Relaxed structures: GdCoNi4

A uniaxial stress strained GdCoNi4 along [100]. Positive strain is tensile. Indices refer to the conventional cell of the ordered crystal (Cmmm). On the hexagonal axes of the simpler crystal in which Ni and Co aren't told apart, [100] is of the type <11-20>. The atoms and the rest of the lattice relaxed, so that the only stress is the imposed one.

GdCoNi4 (Cmmm), +0.5% uniaxial strain along [100], spin-polarized, relaxed in PBEsol (VASP):
{"group": "Cmmm", "cell": {"a": 4.907, "b": 8.259, "c": 3.903}, "sites": [["Co", "2c", 0, 0.5, 0.5], ["Gd", "2a", 0, 0, 0], ["Ni", "4f", 0.25, 0.25, 0.5], ["Ni", "4i", 0, 0.3378, 0]]}

GdCoNi4 (Cmmm), +1% uniaxial strain along [100], spin-polarized, relaxed in PBEsol (VASP):
{"group": "Cmmm", "cell": {"a": 4.932, "b": 8.243, "c": 3.899}, "sites": [["Co", "2c", 0, 0.5, 0.5], ["Gd", "2a", 0, 0, 0], ["Ni", "4f", 0.25, 0.25, 0.5], ["Ni", "4i", 0, 0.338, 0]]}

GdCoNi4 (Cmmm), +1.5% uniaxial strain along [100], spin-polarized, relaxed in PBEsol (VASP):
{"group": "Cmmm", "cell": {"a": 4.956, "b": 8.228, "c": 3.896}, "sites": [["Co", "2c", 0, 0.5, 0.5], ["Gd", "2a", 0, 0, 0], ["Ni", "4f", 0.25, 0.25, 0.5], ["Ni", "4i", 0, 0.3383, 0]]}

GdCoNi4 (Cmmm), +1.5% uniaxial strain along [100], other dimensions held, spin-polarized, relaxed in PBEsol (VASP):
{"group": "Cmmm", "cell": {"a": 4.956, "b": 8.274, "c": 3.906}, "sites": [["Co", "2c", 0, 0.5, 0.5], ["Gd", "2a", 0, 0, 0], ["Ni", "4f", 0.25, 0.25, 0.5], ["Ni", "4i", 0, 0.3383, 0]]}
